Computed properties of EuNiGa6 (P4/mmm)

EuNiGa6 was derived from CaNiGa6 (P4/mmm) by replacing Ca by Eu.

Our DFT code relaxed the cell in PBEsol, with our DFT code's soft PAW datasets, plane waves to 420 eV, Gaussian smearing of 0.1 eV. A copy was also relaxed with the hybrid HSE06 (our DFT code), the machine-learned potential MACE-MPA-0 and r2SCAN (our DFT code).

Computing times, on virtual CPUs of a shared AMD EPYC server
Method | k-points | One run
PBEsol (our DFT code) | 9×9×5 | 79 s on 1 CPU
r2SCAN+SOC (VASP) | 9×9×5 | not given
r2SCAN (our DFT code) | 9×9×5 | 66 s on 1 CPU
HSE06 (our DFT code) | 7×7×4 | 47 s on 8 CPUs
MACE-MPA-0 | n/a | under 1 s on 1 CPU
One run is the wall time to compute the 8-atom cell from scratch, at fixed geometry with those k-points, plus any analysis of its bands, orbitals and charges, which differs between methods.

PBEsol: Without U the 4f levels lie too near the Fermi level. HSE06: An open 4f shell can settle in one of several states, which need not be the lowest. r2SCAN: Without U the 4f levels lie too near the Fermi level. HSE06 tends to make a metal's bands too wide and its moments too large, so a GGA is often nearer to measurement. The density of states is a broadened average over interpolated bands, and can be 20% or more from the value at the Fermi level itself. Bulk EuNiGa6 was computed with parallel spins. At its relaxed geometry under PBEsol, the lower of two antiparallel starts ends within 15 meV per magnetic atom, so the true order is left open.

The crystal is tetragonal, P4/mmm (No. 123), with a = 4.188 Å, c = 7.934 Å. Its sites are Eu 1a (0, 0, 0); Ni 1b (0, 0, 1/2); Ga 2h (1/2, 1/2, 0.151), 4i (0, 1/2, 0.336).

At 0 K, PBEsol finds no imaginary vibration at the zone centre.

Property | PBEsol | HSE06 | MACE-MPA-0 | r2SCAN
Formation energy (eV/atom) | −0.460 | −0.440 | −0.420 | −0.463
Spin moment per atom (μB) | 0.85 | 0.88 | n/a | 0.86
Volume per atom (Å³) | 17.39 | 18.17 | 18.66 | 17.76
Bulk modulus (GPa) | 83 | 74 | 63 | 81
Density of states at E_F (states/eV per atom) | 0.42 | 0.24 | n/a | 0.33
Shear modulus (GPa) | 42 | 41 | 35 | 42
Debye temperature from elasticity (K) | 304 | 300 | 278 | 304
Highest phonon at Γ (cm⁻¹) | 271 | 263 | 253 | 262

It has no band gap in PBEsol. It has none in HSE06 either.